Mg2Dy3Mn13 (C2/m)

The starting structure is that of Ca3Mg2Ni13 (R-3m), with Ca replaced by Dy, and Ni replaced by Mn.

VASP relaxed the atoms and the lattice in PBE, with PBE PAW potentials (Mg, Mn_pv, Dy_3), a 520 eV cutoff, Gaussian smearing of 0.1 eV and 6×6×6 k-points along the computed cell's own vectors. The spins are collinear and spin–orbit coupling is left out, so no moment has an orbital part. An atom's moment is the part within a sphere round it, so the atoms' moments needn't add up to the cell's. In a test, such moments on V to Ni lay typically 0.2 to 0.4 μB from measured ordered moments. In a test, a search of spin orders like the one below ended with antiparallel spins for three in four known antiferromagnets, and with parallel ones for seven in eight ferromagnets.

Computing times, on virtual CPUs of a shared server
Method | k-points | Work | Runs | Total CPU time
PBE (VASP) | 6×6×6 | 1 cell of 18 atoms, relaxed | 12 | 41 h
A total includes any relaxation, mostly from another method's geometry, and further runs for band edges, spin states, other properties or references, whose cells and meshes can differ.

The 4f electrons of Dy are frozen in the core, as in Dy³⁺, so no computed moment includes theirs. By Hund's rules the free ion has 10 μB, from spin and orbit together, and a crystal's field can lower that. The PBE formation energy is against the pure elements, each relaxed by the same method, and has no fitted corrections. In a test on known compounds, such values lay typically 0.05 eV per atom from measured enthalpies, and over 0.18 in one case of ten.

The crystal is monoclinic, C2/m (No. 12), with a = 8.847 Å, b = 5.176 Å, c = 12.394 Å, β = 102.9°. These and the sites are of the conventional cell, and the computed one has 18 atoms.

Element | Site | Position | Spin moment in PBE, without the 4f electrons of Dy (μB)
Mg | 4i | 0.4142, 0, 0.2251 | −0.02
Mn | 4i | 0.1662, 0, 0.5047 | −2.22
Mn | 8j | 0.1992, 0.2475, 0.3402 | 2.02
Mn | 4i | 0.0484, 0, 0.6608 | 1.82
Mn | 4i | 0.7323, 0, 0.1778 | −2.38
Mn | 2b | 0, 1/2, 0 | −2.58
Mn | 4e | 1/4, 1/4, 0 | 2.49
Dy | 2d | 0, 1/2, 1/2 | −0.11
Dy | 4i | 0.0497, 0, 0.1325 | −0.09

Property | Method and value
Net spin moment of the 18-atom cell, without the 4f electrons of Dy | PBE gives 4.71 μB
Formation energy | PBE gives 0.112 eV/atom
Volume | PBE gives 15.37 Å³ per atom

In PBE the state given has antiparallel spins that don't cancel, and no gap or one of under 0.1 eV. Its spins started with sizes of 4 μB on Mn. The crystal was first relaxed from a start with parallel spins, and two other patterns of signs were then tried at that geometry. The lower lay 1 meV per atom of Mn below the first state, so it was relaxed in its turn and is the one given. The first had antiparallel spins that don't cancel, with a net moment of 9.73 μB for this cell. So small a difference leaves the true order open. The relaxation kept the symmetry of the atoms and their starting spins. Any distortions of under 0.02 Å were then averaged out. The crystal started in the space group R-3m and ended in C2/m. That change may belong to this one state at 0 K, and need not be seen in a sample.

As the formation energy is positive, the crystal is unstable against its elements in this method.